Crystal record: DyTi2InGa3 (Fmm2)

DyTi2InGa3 was derived from DyTi2Ga4 (I4/mmm) by replacing 25% of the Ga by In in an ordered pattern.

PBEsol: plane-wave DFT (our DFT code), gave the structure
PET-OMat-S: machine-learned potential, relaxed for itself
EV93: DFT with a GGA for band gaps (VASP), at the PBEsol geometry

Computing times, on virtual CPUs of a shared AMD EPYC server
Method | k-points | One run
PBEsol (our DFT code) | 8×8×8 | 1.7 min on 8 CPUs
EV93 (VASP) | 8×8×8 | not given
PET-OMat-S | n/a | under 1 s on 1 CPU
One run is the wall time to compute the 7-atom cell from scratch, at fixed geometry with those k-points, plus any analysis of its bands, orbitals and charges, which differs between methods.

PBEsol: Without U the 4f levels lie too near the Fermi level. EV93: Without U the 4f levels lie too near the Fermi level. EV93 is Engel and Vosko's GGA, whose exchange was fitted to atoms' potentials and not to energies. The density of states is a broadened average over interpolated bands, and can be 20% or more from the value at the Fermi level itself. Bulk DyTi2InGa3 was computed with parallel spins. At its relaxed geometry under PBEsol, the lower of two antiparallel starts ends within 15 meV per magnetic atom, so the true order is left open.

data_DyTi2InGa3
_symmetry_space_group_name_H-M 'Fmm2'
_symmetry_Int_Tables_number 42
_cell_length_a 5.456
_cell_length_b 9.771
_cell_length_c 9.548
_cell_angle_alpha 90
_cell_angle_beta 90
_cell_angle_gamma 90
loop_
_atom_site_label
_atom_site_fract_x
_atom_site_fract_y
_atom_site_fract_z
Ti1 0.25 0.25 0.2492
In1 0 0 0.3096
Ga1 0 0 0.6901
Ga2 0 0.2925 0.0033
Dy1 0 0 0.9951

Property | Method and value
Formation energy (eV/atom) | PBEsol gives −0.489, PET-OMat-S gives −0.451
Spin moment per atom (μB) | PBEsol gives 0.66, EV93 gives 0.64
Volume per atom (Å³) | PBEsol gives 18.18, PET-OMat-S gives 18.88
Bulk modulus (GPa) | PET-OMat-S gives 86
Density of states within 0.4 eV of E_F (states/eV per atom) | PBEsol gives 1.47, EV93 gives 1.20

It has no band gap in PBEsol, and the states at the Fermi level are mainly Dy f and Ti d.

At 0 K, PET-OMat-S finds no imaginary vibration in a supercell of 56 atoms. Its PBEsol energy of mixing from DyTi2Ga4 and DyTi2In4 in the I4/mmm structure is +23 meV/atom.